Relaxed structures: Si

Hydrostatic pressure was applied to Si. The atoms and the lattice relaxed at each pressure.

Si (Cmcm), at 2 GPa, relaxed in PBE:
{"group": "Cmcm", "cell": {"a": 3.821, "b": 10.683, "c": 12.625}, "sites": [["Si", "8f", 0, 0.0288, 0.5909], ["Si", "8f", 0, 0.2429, 0.5551], ["Si", "8f", 0, 0.4286, 0.6573]]}

Si (Cmcm), at 4 GPa, relaxed in PBE:
{"group": "Cmcm", "cell": {"a": 3.791, "b": 10.624, "c": 12.512}, "sites": [["Si", "8f", 0, 0.0291, 0.5913], ["Si", "8f", 0, 0.2429, 0.5555], ["Si", "8f", 0, 0.4285, 0.6574]]}

Si (Cmcm), at 6 GPa, relaxed in PBE:
{"group": "Cmcm", "cell": {"a": 3.763, "b": 10.571, "c": 12.408}, "sites": [["Si", "8f", 0, 0.0293, 0.5916], ["Si", "8f", 0, 0.2429, 0.5559], ["Si", "8f", 0, 0.4284, 0.6574]]}

Si (Cmcm), at 8 GPa, relaxed in PBE:
{"group": "Cmcm", "cell": {"a": 3.737, "b": 10.525, "c": 12.311}, "sites": [["Si", "8f", 0, 0.0296, 0.5919], ["Si", "8f", 0, 0.2429, 0.5562], ["Si", "8f", 0, 0.4283, 0.6574]]}
